Ga5N4As (Cm)

This crystal was built from Ga5P4As (Cm; itself made from GaP by substitution) by replacing P by N.

PBE: plane-wave DFT (VASP), gave the structure
PET-MAD-S 1.6: machine-learned potential, relaxed for itself

Computing times, on virtual CPUs of a shared server
Method | k-points | One run
PBE (VASP) | 9×9×9 | 2.8 min on 8 CPUs
PET-MAD-S 1.6 | n/a | under 1 s on 1 CPU
One run is the wall time to compute the 10-atom cell from scratch, at fixed geometry with those k-points, plus any analysis of its bands, orbitals and charges, which differs between methods.

The density of states is a broadened average over interpolated bands, and can be 20% or more from the value at the Fermi level itself.

Property | PBE | PET-MAD-S 1.6
Formation energy (eV/atom) | −0.259 | −0.441
Volume per atom (Å³) | 13.66 | 13.10
Bulk modulus (GPa) | n/a | 149
Density of states within 0.4 eV of E_F (states/eV per atom) | 0.05 | n/a

It has no band gap in PBE.

At 0 K, PET-MAD-S 1.6 finds no imaginary vibration in a supercell of 80 atoms.

data_Ga5N4As
_symmetry_space_group_name_H-M 'Cm'
_symmetry_Int_Tables_number 8
_cell_length_a 11.234
_cell_length_b 3.368
_cell_length_c 8.322
_cell_angle_alpha 90
_cell_angle_beta 119.79
_cell_angle_gamma 90
loop_
_atom_site_label
_atom_site_fract_x
_atom_site_fract_y
_atom_site_fract_z
N1 0.8102 0 0.4589
N2 0.3919 0 0.8228
N3 0.6113 0 0.6758
N4 0.1872 0 0.0393
Ga1 0.9891 0 0.9547
Ga2 0.6328 0 0.4546
Ga3 0.2066 0 0.812
Ga4 0.7671 0 0.1924
Ga5 0.408 0 0.593
As1 0.996 0 0.2465